Relaxed structures: Ta5Al2C3

Hydrostatic pressure was applied to Ta5Al2C3. The atoms and the lattice relaxed at each pressure.

Ta5Al2C3 (R-3m), at 4 GPa, relaxed in PBE (VASP):
{"group": "R-3m", "cell": {"a": 3.082, "c": 49.538}, "sites": [["Al", "6c", 0, 0, 0.4033], ["C", "3a", 0, 0, 0], ["C", "6c", 0, 0, 0.1401], ["Ta", "3b", 0, 0, 0.5], ["Ta", "6c", 0, 0, 0.2188], ["Ta", "6c", 0, 0, 0.3081]]}

Ta5Al2C3 (R-3m), at 4 GPa, relaxed in r2SCAN (VASP):
{"group": "R-3m", "cell": {"a": 3.069, "c": 49.426}, "sites": [["Al", "6c", 0, 0, 0.4033], ["C", "3a", 0, 0, 0], ["C", "6c", 0, 0, 0.1402], ["Ta", "3b", 0, 0, 0.5], ["Ta", "6c", 0, 0, 0.2188], ["Ta", "6c", 0, 0, 0.3081]]}

Ta5Al2C3 (R-3m), at 8 GPa, relaxed in PBE (VASP):
{"group": "R-3m", "cell": {"a": 3.066, "c": 49.233}, "sites": [["Al", "6c", 0, 0, 0.4032], ["C", "3a", 0, 0, 0], ["C", "6c", 0, 0, 0.14], ["Ta", "3b", 0, 0, 0.5], ["Ta", "6c", 0, 0, 0.219], ["Ta", "6c", 0, 0, 0.308]]}

Ta5Al2C3 (R-3m), at 8 GPa, relaxed in r2SCAN (VASP):
{"group": "R-3m", "cell": {"a": 3.053, "c": 49.135}, "sites": [["Al", "6c", 0, 0, 0.4032], ["C", "3a", 0, 0, 0], ["C", "6c", 0, 0, 0.1401], ["Ta", "3b", 0, 0, 0.5], ["Ta", "6c", 0, 0, 0.219], ["Ta", "6c", 0, 0, 0.3079]]}

Ta5Al2C3 (R-3m), at 16 GPa, relaxed in PBE (VASP):
{"group": "R-3m", "cell": {"a": 3.036, "c": 48.691}, "sites": [["Al", "6c", 0, 0, 0.4032], ["C", "3a", 0, 0, 0], ["C", "6c", 0, 0, 0.1399], ["Ta", "3b", 0, 0, 0.5], ["Ta", "6c", 0, 0, 0.2193], ["Ta", "6c", 0, 0, 0.3078]]}

Ta5Al2C3 (R-3m), at 16 GPa, relaxed in r2SCAN (VASP):
{"group": "R-3m", "cell": {"a": 3.025, "c": 48.615}, "sites": [["Al", "6c", 0, 0, 0.4032], ["C", "3a", 0, 0, 0], ["C", "6c", 0, 0, 0.1399], ["Ta", "3b", 0, 0, 0.5], ["Ta", "6c", 0, 0, 0.2194], ["Ta", "6c", 0, 0, 0.3077]]}
